Relaxed structures: InAs

The amount of Ge in InAs was varied, by putting it in place of one As atom in cells of 32, 16 and 8 atoms. In each cell the atoms and the lattice relaxed.

Ge substituting for As in InAs (F-43m), 6.25% Ge, relaxed in PBE (Quantum ESPRESSO):
{"group": "I-43m", "cell": {"a": 12.377}, "sites": [["As", "6b", 0, 0, 0.5], ["As", "24g", 0.0008, 0.2502, 0.7498], ["Ge", "2a", 0, 0, 0], ["In", "8c", 0.1232, 0.1232, 0.8768], ["In", "24g", 0.1247, 0.1247, 0.3743]]}

Ge substituting for As in InAs (F-43m), 12.5% Ge, relaxed in PBE (Quantum ESPRESSO):
{"group": "F-43m", "cell": {"a": 12.381}, "sites": [["As", "4c", 0.25, 0.25, 0.25], ["As", "24f", 0, 0, 0.2511], ["Ge", "4d", 0.25, 0.25, 0.75], ["In", "16e", 0.1246, 0.1246, 0.1246], ["In", "16e", 0.1267, 0.1267, 0.6267]]}

Ge substituting for As in InAs (F-43m), 25% Ge, spin-polarized, relaxed in PBE (Quantum ESPRESSO):
{"group": "P-43m", "cell": {"a": 6.2}, "sites": [["As", "3d", 0, 0, 0.5], ["Ge", "1b", 0.5, 0.5, 0.5], ["In", "4e", 0.252, 0.252, 0.252]]}
